Relaxed structures: KNbS3

In KNbS3, a fraction x of the K atoms was replaced by Na. Every composition used one cell of 15 atoms with 3 of these sites, and the atoms and the lattice relaxed.

NaNbS3 (R3m), relaxed in PBE (Quantum ESPRESSO):
{"group": "R3m", "cell": {"a": 6.847, "c": 8.714}, "sites": [["Na", "3a", 0, 0, 0.5195], ["Nb", "3a", 0, 0, 0.0208], ["S", "9b", 0.0121, 0.506, 0.4678]]}
